Relaxed structures: Li4AgBr5

In Li4AgBr5, every Br atom was replaced by Cl or I. Each began in the structure of Li4AgBr5, and the atoms and the lattice relaxed within its symmetry.

Li4AgBr5 (R3m), relaxed in LDA (VASP):
{"group": "R3m", "cell": {"a": 4.087, "c": 49.88}, "sites": [["Ag", "3a", 0, 0, 0.1984], ["Br", "3a", 0, 0, 0.1468], ["Br", "3a", 0, 0, 0.3508], ["Br", "3a", 0, 0, 0.554], ["Br", "3a", 0, 0, 0.7493], ["Br", "3a", 0, 0, 0.9523], ["Li", "3a", 0, 0, 0.0017], ["Li", "3a", 0, 0, 0.4002], ["Li", "3a", 0, 0, 0.6035], ["Li", "3a", 0, 0, 0.7988]]}

Li4AgBr5 (R3m), relaxed in vdW-DF-C09 (SIESTA):
{"group": "R3m", "cell": {"a": 4.19, "c": 51.726}, "sites": [["Ag", "3a", 0, 0, 0.1983], ["Br", "3a", 0, 0, 0.147], ["Br", "3a", 0, 0, 0.3509], ["Br", "3a", 0, 0, 0.5541], ["Br", "3a", 0, 0, 0.7495], ["Br", "3a", 0, 0, 0.9524], ["Li", "3a", 0, 0, 0.0015], ["Li", "3a", 0, 0, 0.4001], ["Li", "3a", 0, 0, 0.6032], ["Li", "3a", 0, 0, 0.7987]]}

Li4AgCl5 (R3m), relaxed in PBEsol (our DFT code):
{"group": "R3m", "cell": {"a": 3.894, "c": 48.344}, "sites": [["Ag", "3a", 0, 0, 0.8026], ["Cl", "3a", 0, 0, 0.0467], ["Cl", "3a", 0, 0, 0.251], ["Cl", "3a", 0, 0, 0.4445], ["Cl", "3a", 0, 0, 0.6488], ["Cl", "3a", 0, 0, 0.8541], ["Li", "3a", 0, 0, 0.2024], ["Li", "3a", 0, 0, 0.3958], ["Li", "3a", 0, 0, 0.6003], ["Li", "3a", 0, 0, 0.9981]]}

Li4AgCl5 (R3m), relaxed in LDA (VASP):
{"group": "R3m", "cell": {"a": 3.816, "c": 47.489}, "sites": [["Ag", "3a", 0, 0, 0.8029], ["Cl", "3a", 0, 0, 0.0466], ["Cl", "3a", 0, 0, 0.251], ["Cl", "3a", 0, 0, 0.4443], ["Cl", "3a", 0, 0, 0.6488], ["Cl", "3a", 0, 0, 0.8543], ["Li", "3a", 0, 0, 0.2024], ["Li", "3a", 0, 0, 0.3957], ["Li", "3a", 0, 0, 0.6003], ["Li", "3a", 0, 0, 0.998]]}

Li4AgCl5 (R3m), relaxed in vdW-DF-C09 (SIESTA):
{"group": "R3m", "cell": {"a": 3.918, "c": 49.299}, "sites": [["Ag", "3a", 0, 0, 0.8028], ["Cl", "3a", 0, 0, 0.0465], ["Cl", "3a", 0, 0, 0.2508], ["Cl", "3a", 0, 0, 0.4442], ["Cl", "3a", 0, 0, 0.6487], ["Cl", "3a", 0, 0, 0.8541], ["Li", "3a", 0, 0, 0.2025], ["Li", "3a", 0, 0, 0.3959], ["Li", "3a", 0, 0, 0.6004], ["Li", "3a", 0, 0, 0.9983]]}

Li4AgI5 (R3m), relaxed in PBEsol (our DFT code):
{"group": "R3m", "cell": {"a": 4.51, "c": 54.758}, "sites": [["Ag", "3a", 0, 0, 0.8], ["I", "3a", 0, 0, 0.0491], ["I", "3a", 0, 0, 0.2498], ["I", "3a", 0, 0, 0.4485], ["I", "3a", 0, 0, 0.6495], ["I", "3a", 0, 0, 0.8508], ["Li", "3a", 0, 0, 0.1997], ["Li", "3a", 0, 0, 0.3984], ["Li", "3a", 0, 0, 0.5994], ["Li", "3a", 0, 0, 0.999]]}

Li4AgI5 (R3m), relaxed in LDA (VASP):
{"group": "R3m", "cell": {"a": 4.44, "c": 53.797}, "sites": [["Ag", "3a", 0, 0, 0.8], ["I", "3a", 0, 0, 0.0491], ["I", "3a", 0, 0, 0.2499], ["I", "3a", 0, 0, 0.4484], ["I", "3a", 0, 0, 0.6495], ["I", "3a", 0, 0, 0.851], ["Li", "3a", 0, 0, 0.1997], ["Li", "3a", 0, 0, 0.3982], ["Li", "3a", 0, 0, 0.5994], ["Li", "3a", 0, 0, 0.999]]}

Li4AgI5 (R3m), relaxed in vdW-DF-C09 (SIESTA):
{"group": "R3m", "cell": {"a": 4.558, "c": 55.417}, "sites": [["Ag", "3a", 0, 0, 0.2], ["I", "3a", 0, 0, 0.1491], ["I", "3a", 0, 0, 0.3505], ["I", "3a", 0, 0, 0.5518], ["I", "3a", 0, 0, 0.7501], ["I", "3a", 0, 0, 0.9508], ["Li", "3a", 0, 0, 0.0009], ["Li", "3a", 0, 0, 0.4006], ["Li", "3a", 0, 0, 0.6017], ["Li", "3a", 0, 0, 0.8003]]}

Li4AgCl5 (R3m), held on the lattice of Li4AgBr5, relaxed in r2SCAN (our DFT code):
{"group": "R3m", "cell": {"a": 4.181, "c": 51.692}, "sites": [["Ag", "3a", 0, 0, 0.8012], ["Cl", "3a", 0, 0, 0.0473], ["Cl", "3a", 0, 0, 0.2505], ["Cl", "3a", 0, 0, 0.446], ["Cl", "3a", 0, 0, 0.6489], ["Cl", "3a", 0, 0, 0.8526], ["Li", "3a", 0, 0, 0.2018], ["Li", "3a", 0, 0, 0.397], ["Li", "3a", 0, 0, 0.6002], ["Li", "3a", 0, 0, 0.9987]]}

Li4AgCl5 (R3m), held on the lattice of Li4AgBr5, relaxed in PBEsol (our DFT code):
{"group": "R3m", "cell": {"a": 4.161, "c": 50.851}, "sites": [["Ag", "3a", 0, 0, 0.8008], ["Cl", "3a", 0, 0, 0.048], ["Cl", "3a", 0, 0, 0.2501], ["Cl", "3a", 0, 0, 0.4473], ["Cl", "3a", 0, 0, 0.649], ["Cl", "3a", 0, 0, 0.8519], ["Li", "3a", 0, 0, 0.2008], ["Li", "3a", 0, 0, 0.3976], ["Li", "3a", 0, 0, 0.5998], ["Li", "3a", 0, 0, 0.9988]]}

Li4AgCl5 (R3m), held on the lattice of Li4AgBr5, relaxed in LDA (VASP):
{"group": "R3m", "cell": {"a": 4.087, "c": 49.883}, "sites": [["Ag", "3a", 0, 0, 0.1991], ["Cl", "3a", 0, 0, 0.1481], ["Cl", "3a", 0, 0, 0.3509], ["Cl", "3a", 0, 0, 0.5527], ["Cl", "3a", 0, 0, 0.7499], ["Cl", "3a", 0, 0, 0.9519], ["Li", "3a", 0, 0, 0.0012], ["Li", "3a", 0, 0, 0.4003], ["Li", "3a", 0, 0, 0.6024], ["Li", "3a", 0, 0, 0.7993]]}

Li4AgCl5 (R3m), held on the lattice of Li4AgBr5, relaxed in vdW-DF-C09 (SIESTA):
{"group": "R3m", "cell": {"a": 4.189, "c": 51.738}, "sites": [["Ag", "3a", 0, 0, 0.801], ["Cl", "3a", 0, 0, 0.0481], ["Cl", "3a", 0, 0, 0.25], ["Cl", "3a", 0, 0, 0.4469], ["Cl", "3a", 0, 0, 0.649], ["Cl", "3a", 0, 0, 0.852], ["Li", "3a", 0, 0, 0.2008], ["Li", "3a", 0, 0, 0.3977], ["Li", "3a", 0, 0, 0.5998], ["Li", "3a", 0, 0, 0.9989]]}
